Relaxed structures from a DFT study of interstitial W in CdS (P63mc)

They can include metastable forms and reference structures, such as a clean host or a free molecule. Learned potentials proposed many of the starting structures, and made any amorphous part.

A periodic cell (Cd24S24W, charge +2, net moment 2 μB), relaxed in DD-RSH-CAM:
49
Lattice="8.2872 0 -6.7361 -4.1436 7.1769 -6.7361 4.1436 7.1769 6.7361" pbc="T T T"
Cd 2.106 8.335 -10.066
Cd 6.219 8.313 -10.045
S 3.862 4.517 -7.75
S 2.179 8.261 -7.529
S 6.293 8.132 -7.449
Cd 5.81 5.682 -6.932
Cd 1.965 5.881 -6.724
Cd -2.077 6.12 -6.715
Cd 0.12 9.433 -6.692
Cd 4.219 9.487 -6.653
Cd 8.339 2.588 -6.633
W 8.289 7.367 -5.997
S 6.452 6.158 -4.439
S 4.213 2.397 -4.196
S -2.106 5.93 -4.175
S 2.15 6.003 -4.178
S 8.261 9.266 -4.247
S 6.167 13.118 -4.179
S 8.324 2.39 -4.115
S -0.055 9.624 -4.146
S 4.064 9.59 -4.128
Cd 8.233 11.821 -3.558
Cd 4.286 4.82 -3.533
Cd 2.11 1.282 -3.325
Cd 8.312 4.767 -3.328
Cd 0.043 4.901 -3.291
Cd 2 8.387 -3.311
Cd 4.067 11.985 -3.305
Cd 6.075 8.416 -3.219
Cd 10.454 8.453 -3.207
S 4.483 4.581 -0.998
S -0.038 12.222 -0.975
S 2.07 1.331 -0.785
S 8.41 4.707 -0.818
S 4.01 11.903 -0.777
S 0.029 5.111 -0.69
S 1.972 8.181 -0.711
S 6.062 8.282 -0.731
S 10.417 8.502 -0.717
Cd 2.531 5.755 -0.202
Cd -0.041 9.961 -0.173
Cd 8.183 9.399 0.034
Cd 6.373 5.905 0.051
Cd 10.324 6.105 0.054
Cd 4.02 9.538 0.14
S 1.867 6.198 2.299
S 6.183 6.063 2.556
S 4.166 9.674 2.656
Cd 4.055 4.904 3.208
